Relaxed structures: Ca2TiPd3Sb4

One point defect at a time was put into Ca2TiPd3Sb4: Sb-on-Pd antisite (4-fold site); Ca-on-Sb antisite (site 3 of 3). The perfect cell has 30 atoms. Its lattice was held, and the atoms relaxed.

Ca2TiPd3Sb4 (P-4m2), spin-polarized, relaxed in r2SCAN:
{"group": "P-4m2", "cell": {"a": 4.445, "c": 11.589}, "sites": [["Ca", "2g", 0, 0.5, 0.2548], ["Pd", "1b", 0.5, 0.5, 0], ["Pd", "2g", 0, 0.5, 0.6366], ["Sb", "1c", 0.5, 0.5, 0.5], ["Sb", "1d", 0, 0, 0.5], ["Sb", "2g", 0, 0.5, 0.8631], ["Ti", "1a", 0, 0, 0]]}

Ca2TiPd3Sb4 (P-4m2), spin-polarized, relaxed in PBEsol:
{"group": "P-4m2", "cell": {"a": 4.406, "c": 11.502}, "sites": [["Ca", "2g", 0, 0.5, 0.2539], ["Pd", "1b", 0.5, 0.5, 0], ["Pd", "2g", 0, 0.5, 0.6374], ["Sb", "1c", 0.5, 0.5, 0.5], ["Sb", "1d", 0, 0, 0.5], ["Sb", "2g", 0, 0.5, 0.8633], ["Ti", "1a", 0, 0, 0]]}

A neutral Sb-on-Pd antisite (4-fold site) in Ca2TiPd3Sb4 (P-4m2), 30-atom cell, spin-polarized, relaxed in r2SCAN:
{"group": "C222", "cell": {"a": 6.287, "b": 18.86, "c": 11.589}, "sites": [["Ca", "4k", 0.25, 0.25, 0.7419], ["Ca", "8l", 0.2379, 0.0845, 0.2638], ["Pd", "4g", 0, 0.3288, 0], ["Pd", "4k", 0.25, 0.25, 0.3596], ["Pd", "8l", 0.2476, 0.0835, 0.6283], ["Sb", "2a", 0, 0, 0], ["Sb", "2c", 0, 0.5, 0.5], ["Sb", "2d", 0, 0, 0.5], ["Sb", "4h", 0, 0.1692, 0.5], ["Sb", "4h", 0, 0.3316, 0.5], ["Sb", "4k", 0.25, 0.25, 0.133], ["Sb", "8l", 0.2071, 0.4076, 0.848], ["Ti", "2b", 0, 0.5, 0], ["Ti", "4g", 0, 0.1529, 0]]}

A neutral Sb-on-Pd antisite (4-fold site) in Ca2TiPd3Sb4 (P-4m2), 30-atom cell, spin-polarized, relaxed in PBEsol:
{"group": "C222", "cell": {"a": 6.231, "b": 18.695, "c": 11.502}, "sites": [["Ca", "4k", 0.25, 0.25, 0.743], ["Ca", "8l", 0.237, 0.0842, 0.2621], ["Pd", "4g", 0, 0.3282, 0], ["Pd", "4k", 0.25, 0.25, 0.3598], ["Pd", "8l", 0.248, 0.0834, 0.6293], ["Sb", "2a", 0, 0, 0], ["Sb", "2c", 0, 0.5, 0.5], ["Sb", "2d", 0, 0, 0.5], ["Sb", "4h", 0, 0.1689, 0.5], ["Sb", "4h", 0, 0.3318, 0.5], ["Sb", "4k", 0.25, 0.25, 0.1339], ["Sb", "8l", 0.2074, 0.4076, 0.8486], ["Ti", "2b", 0, 0.5, 0], ["Ti", "4g", 0, 0.1538, 0]]}

A neutral Ca-on-Sb antisite (site 3 of 3) in Ca2TiPd3Sb4 (P-4m2), 30-atom cell, spin-polarized, relaxed in r2SCAN:
30
Lattice="4.4453 -4.4453 0 -8.8907 -4.4453 0 0 0 -11.5886" pbc="T T T"
Pd -2.138 -6.645 -11.387
Ti -4.481 -4.059 -11.426
Pd 2.138 -2.246 -11.387
Ti 0.035 -0.386 -11.426
Sb 2.185 -4.524 -9.992
Sb -2.185 -4.367 -9.992
Sb -6.668 -4.445 -9.873
Ca -4.445 -6.668 -8.716
Ca -0.034 -6.639 -8.563
Ca 0.034 -2.251 -8.563
Pd 2.282 -4.468 -7.387
Pd -2.282 -4.423 -7.387
Pd -6.668 -4.445 -7.281
Sb 0 -4.445 -5.906
Sb -6.633 -6.701 -5.814
Sb -2.258 -6.635 -5.814
Sb -4.445 -4.445 -5.764
Sb -2.223 -2.223 -5.823
Sb 0 -0.001 -5.764
Pd -0.015 -6.604 -4.306
Pd 0.015 -2.286 -4.306
Pd -4.445 -6.668 -4.175
Ca -6.668 -4.445 -3.166
Ca 2.17 -4.607 -3.066
Ca -2.17 -4.283 -3.066
Sb -0.112 -6.575 -1.71
Sb 0.112 -2.315 -1.71
Ca -4.445 -6.668 -1.436
Pd -2.223 -2.223 -0.191
Ti 0 -4.445 -0.023

A neutral Ca-on-Sb antisite (site 3 of 3) in Ca2TiPd3Sb4 (P-4m2), 30-atom cell, spin-polarized, relaxed in PBEsol:
30
Lattice="4.406 -4.406 0 -8.8125 -4.4066 0 0 0 -11.5019" pbc="T T T"
Ti -4.454 -4.083 -11.358
Ti 0.048 -0.324 -11.358
Pd -2.144 -6.595 -11.326
Pd 2.144 -2.217 -11.326
Sb 2.175 -4.478 -9.922
Sb -2.175 -4.335 -9.922
Sb -6.609 -4.406 -9.8
Ca -4.406 -6.609 -8.658
Ca -0.03 -6.584 -8.531
Ca 0.03 -2.229 -8.531
Pd -2.267 -4.377 -7.34
Pd 2.266 -4.435 -7.34
Pd -6.609 -4.406 -7.234
Sb 0 -4.406 -5.866
Sb -2.231 -6.573 -5.772
Sb -2.203 -2.203 -5.763
Sb 2.23 -2.239 -5.772
Sb -4.41 -4.391 -5.714
Sb 0.003 -0.016 -5.714
Pd -4.406 -6.609 -4.171
Pd -0.022 -6.536 -4.243
Pd 0.022 -2.276 -4.243
Ca -6.609 -4.406 -3.116
Ca 2.146 -4.569 -3.009
Ca -2.146 -4.243 -3.009
Sb -0.104 -6.528 -1.668
Sb 0.104 -2.284 -1.668
Ca -4.406 -6.609 -1.49
Pd -2.203 -2.203 -0.159
Ti 0 -4.406 -0.009
